Relaxed structures: ScHfSb

In ScHfSb, one Sb atom in 8 was replaced by Ge, In or Sn. All runs used one cell of 24 atoms, in which the atoms and the lattice relaxed.

ScHfSb (P4/nmm), relaxed in N12 (VASP):
{"group": "P4/nmm", "origin": 2, "cell": {"a": 4.103, "c": 7.76}, "sites": [["Hf", "2a", 0.25, 0.75, 0], ["Sb", "2c", 0.25, 0.25, 0.7247], ["Sc", "2c", 0.25, 0.25, 0.3508]]}

ScHfSb (P4/nmm), relaxed in r2SCAN+SOC (our DFT code):
{"group": "P4/nmm", "origin": 2, "cell": {"a": 4.204, "c": 7.749}, "sites": [["Hf", "2a", 0.25, 0.75, 0], ["Sb", "2c", 0.25, 0.25, 0.7202], ["Sc", "2c", 0.25, 0.25, 0.3402]]}

ScHfSb (P4/nmm), relaxed in HSE06 (our DFT code):
{"group": "P4/nmm", "origin": 2, "cell": {"a": 4.215, "c": 7.717}, "sites": [["Hf", "2a", 0.25, 0.75, 0], ["Sb", "2c", 0.25, 0.25, 0.72], ["Sc", "2c", 0.25, 0.25, 0.3396]]}

Ge substituting for Sb in ScHfSb (P4/nmm), 1 in 8, relaxed in r2SCAN (our DFT code):
{"group": "I4mm", "cell": {"a": 8.374, "c": 15.45}, "sites": [["Ge", "2a", 0, 0, 0.3663], ["Hf", "8d", 0, 0.2488, 0.499], ["Hf", "8d", 0, 0.2494, 0.9988], ["Sb", "2a", 0, 0, 0.8578], ["Sb", "4b", 0, 0.5, 0.3588], ["Sb", "8c", 0.249, 0.249, 0.1399], ["Sc", "2a", 0, 0, 0.1786], ["Sc", "2a", 0, 0, 0.6686], ["Sc", "4b", 0, 0.5, 0.1692], ["Sc", "8c", 0.239, 0.239, 0.3305]]}

Ge substituting for Sb in ScHfSb (P4/nmm), 1 in 8, relaxed in PBEsol (our DFT code):
{"group": "I4mm", "cell": {"a": 8.262, "c": 15.382}, "sites": [["Ge", "2a", 0, 0, 0.3664], ["Hf", "8d", 0, 0.2487, 0.4988], ["Hf", "8d", 0, 0.2495, 0.9989], ["Sb", "2a", 0, 0, 0.8578], ["Sb", "4b", 0, 0.5, 0.359], ["Sb", "8c", 0.249, 0.249, 0.1398], ["Sc", "2a", 0, 0, 0.1799], ["Sc", "2a", 0, 0, 0.6699], ["Sc", "4b", 0, 0.5, 0.1706], ["Sc", "8c", 0.2399, 0.2399, 0.3292]]}

Ge substituting for Sb in ScHfSb (P4/nmm), 1 in 8, relaxed in N12 (VASP):
{"group": "I4mm", "cell": {"a": 8.191, "c": 15.412}, "sites": [["Ge", "2a", 0, 0, 0.3685], ["Hf", "8d", 0, 0.249, 0.4989], ["Hf", "8d", 0, 0.2492, 0.9988], ["Sb", "2a", 0, 0, 0.8592], ["Sb", "4b", 0, 0.5, 0.3608], ["Sb", "8c", 0.2489, 0.2489, 0.138], ["Sc", "2a", 0, 0, 0.1827], ["Sc", "2a", 0, 0, 0.6725], ["Sc", "4b", 0, 0.5, 0.1735], ["Sc", "8c", 0.2402, 0.2402, 0.3264]]}

Ge substituting for Sb in ScHfSb (P4/nmm), 1 in 8, relaxed in r2SCAN+SOC (our DFT code):
{"group": "I4mm", "cell": {"a": 8.376, "c": 15.427}, "sites": [["Ge", "2a", 0, 0, 0.3664], ["Hf", "8d", 0, 0.2488, 0.499], ["Hf", "8d", 0, 0.2494, 0.9988], ["Sb", "2a", 0, 0, 0.8579], ["Sb", "4b", 0, 0.5, 0.3589], ["Sb", "8c", 0.249, 0.249, 0.1399], ["Sc", "2a", 0, 0, 0.1783], ["Sc", "2a", 0, 0, 0.6684], ["Sc", "4b", 0, 0.5, 0.169], ["Sc", "8c", 0.239, 0.239, 0.3307]]}

Ge substituting for Sb in ScHfSb (P4/nmm), 1 in 8, relaxed in HSE06 (our DFT code):
{"group": "I4mm", "cell": {"a": 8.406, "c": 15.352}, "sites": [["Ge", "2a", 0, 0, 0.366], ["Hf", "8d", 0, 0.2489, 0.4991], ["Hf", "8d", 0, 0.2494, 0.9988], ["Sb", "2a", 0, 0, 0.8579], ["Sb", "4b", 0, 0.5, 0.3587], ["Sb", "8c", 0.2491, 0.2491, 0.14], ["Sc", "2a", 0, 0, 0.1775], ["Sc", "2a", 0, 0, 0.6682], ["Sc", "4b", 0, 0.5, 0.1684], ["Sc", "8c", 0.2395, 0.2395, 0.3311]]}

In substituting for Sb in ScHfSb (P4/nmm), 1 in 8, relaxed in r2SCAN (our DFT code):
{"group": "I4mm", "cell": {"a": 8.443, "c": 15.478}, "sites": [["Hf", "8d", 0, 0.2491, 0], ["Hf", "8d", 0, 0.2504, 0.5005], ["In", "2a", 0, 0, 0.3592], ["Sb", "2a", 0, 0, 0.8583], ["Sb", "4b", 0, 0.5, 0.3596], ["Sb", "8c", 0.2498, 0.2498, 0.1405], ["Sc", "2a", 0, 0, 0.1687], ["Sc", "2a", 0, 0, 0.6679], ["Sc", "4b", 0, 0.5, 0.1678], ["Sc", "8c", 0.2468, 0.2468, 0.3317]]}

In substituting for Sb in ScHfSb (P4/nmm), 1 in 8, relaxed in PBEsol (our DFT code):
{"group": "I4mm", "cell": {"a": 8.33, "c": 15.404}, "sites": [["Hf", "8d", 0, 0.2492, 0], ["Hf", "8d", 0, 0.2503, 0.5005], ["In", "2a", 0, 0, 0.3591], ["Sb", "2a", 0, 0, 0.8586], ["Sb", "4b", 0, 0.5, 0.3598], ["Sb", "8c", 0.2497, 0.2497, 0.1404], ["Sc", "2a", 0, 0, 0.1699], ["Sc", "2a", 0, 0, 0.6693], ["Sc", "4b", 0, 0.5, 0.1694], ["Sc", "8c", 0.2479, 0.2479, 0.3304]]}

In substituting for Sb in ScHfSb (P4/nmm), 1 in 8, relaxed in N12 (VASP):
{"group": "I4mm", "cell": {"a": 8.261, "c": 15.444}, "sites": [["Hf", "8d", 0, 0.2494, 0], ["Hf", "8d", 0, 0.2505, 0.5006], ["In", "2a", 0, 0, 0.3602], ["Sb", "2a", 0, 0, 0.8608], ["Sb", "4b", 0, 0.5, 0.3619], ["Sb", "8c", 0.2499, 0.2499, 0.1384], ["Sc", "2a", 0, 0, 0.1723], ["Sc", "2a", 0, 0, 0.6724], ["Sc", "4b", 0, 0.5, 0.1728], ["Sc", "8c", 0.2494, 0.2494, 0.3272]]}

In substituting for Sb in ScHfSb (P4/nmm), 1 in 8, relaxed in r2SCAN+SOC (our DFT code):
{"group": "I4mm", "cell": {"a": 8.444, "c": 15.457}, "sites": [["Hf", "8d", 0, 0.2491, 0], ["Hf", "8d", 0, 0.2504, 0.5005], ["In", "2a", 0, 0, 0.3593], ["Sb", "2a", 0, 0, 0.8584], ["Sb", "4b", 0, 0.5, 0.3597], ["Sb", "8c", 0.2498, 0.2498, 0.1404], ["Sc", "2a", 0, 0, 0.1685], ["Sc", "2a", 0, 0, 0.6677], ["Sc", "4b", 0, 0.5, 0.1676], ["Sc", "8c", 0.2467, 0.2467, 0.3319]]}

In substituting for Sb in ScHfSb (P4/nmm), 1 in 8, relaxed in HSE06 (our DFT code):
{"group": "I4mm", "cell": {"a": 8.471, "c": 15.395}, "sites": [["Hf", "8d", 0, 0.249, 0.0001], ["Hf", "8d", 0, 0.2505, 0.5007], ["In", "2a", 0, 0, 0.359], ["Sb", "2a", 0, 0, 0.8582], ["Sb", "4b", 0, 0.5, 0.3596], ["Sb", "8c", 0.2498, 0.2498, 0.1405], ["Sc", "2a", 0, 0, 0.1679], ["Sc", "2a", 0, 0, 0.6674], ["Sc", "4b", 0, 0.5, 0.1672], ["Sc", "8c", 0.2464, 0.2464, 0.3321]]}

Sn substituting for Sb in ScHfSb (P4/nmm), 1 in 8, relaxed in r2SCAN (our DFT code):
{"group": "I4mm", "cell": {"a": 8.427, "c": 15.496}, "sites": [["Hf", "8d", 0, 0.2495, 0], ["Hf", "8d", 0, 0.2503, 0.5004], ["Sb", "2a", 0, 0, 0.8591], ["Sb", "4b", 0, 0.5, 0.3598], ["Sb", "8c", 0.2498, 0.2498, 0.1402], ["Sc", "2a", 0, 0, 0.1693], ["Sc", "2a", 0, 0, 0.669], ["Sc", "4b", 0, 0.5, 0.1691], ["Sc", "8c", 0.2486, 0.2486, 0.3307], ["Sn", "2a", 0, 0, 0.3597]]}

Sn substituting for Sb in ScHfSb (P4/nmm), 1 in 8, relaxed in PBEsol (our DFT code):
{"group": "I4mm", "cell": {"a": 8.309, "c": 15.437}, "sites": [["Hf", "8d", 0, 0.2496, 0.9999], ["Hf", "8d", 0, 0.2502, 0.5004], ["Sb", "2a", 0, 0, 0.8594], ["Sb", "4b", 0, 0.5, 0.3601], ["Sb", "8c", 0.2498, 0.2498, 0.1401], ["Sc", "2a", 0, 0, 0.1707], ["Sc", "2a", 0, 0, 0.6705], ["Sc", "4b", 0, 0.5, 0.1708], ["Sc", "8c", 0.2492, 0.2492, 0.3291], ["Sn", "2a", 0, 0, 0.3597]]}

Sn substituting for Sb in ScHfSb (P4/nmm), 1 in 8, relaxed in N12 (VASP):
{"group": "I4mm", "cell": {"a": 8.234, "c": 15.491}, "sites": [["Hf", "8d", 0, 0.2496, 0.9999], ["Hf", "8d", 0, 0.2505, 0.5006], ["Sb", "2a", 0, 0, 0.8613], ["Sb", "4b", 0, 0.5, 0.3621], ["Sb", "8c", 0.2498, 0.2498, 0.1382], ["Sc", "2a", 0, 0, 0.1736], ["Sc", "2a", 0, 0, 0.6736], ["Sc", "4b", 0, 0.5, 0.1741], ["Sc", "8c", 0.2497, 0.2497, 0.3258], ["Sn", "2a", 0, 0, 0.3613]]}

Sn substituting for Sb in ScHfSb (P4/nmm), 1 in 8, relaxed in r2SCAN+SOC (our DFT code):
{"group": "I4mm", "cell": {"a": 8.429, "c": 15.472}, "sites": [["Hf", "8d", 0, 0.2495, 0], ["Hf", "8d", 0, 0.2503, 0.5004], ["Sb", "2a", 0, 0, 0.8592], ["Sb", "4b", 0, 0.5, 0.3599], ["Sb", "8c", 0.2498, 0.2498, 0.1402], ["Sc", "2a", 0, 0, 0.1691], ["Sc", "2a", 0, 0, 0.6688], ["Sc", "4b", 0, 0.5, 0.1688], ["Sc", "8c", 0.2486, 0.2486, 0.331], ["Sn", "2a", 0, 0, 0.3597]]}

Sn substituting for Sb in ScHfSb (P4/nmm), 1 in 8, relaxed in HSE06 (our DFT code):
{"group": "I4mm", "cell": {"a": 8.455, "c": 15.406}, "sites": [["Hf", "8d", 0, 0.2495, 0], ["Hf", "8d", 0, 0.2503, 0.5004], ["Sb", "2a", 0, 0, 0.8591], ["Sb", "4b", 0, 0.5, 0.3598], ["Sb", "8c", 0.2498, 0.2498, 0.1403], ["Sc", "2a", 0, 0, 0.1686], ["Sc", "2a", 0, 0, 0.6685], ["Sc", "4b", 0, 0.5, 0.1685], ["Sc", "8c", 0.2485, 0.2485, 0.3313], ["Sn", "2a", 0, 0, 0.3595]]}
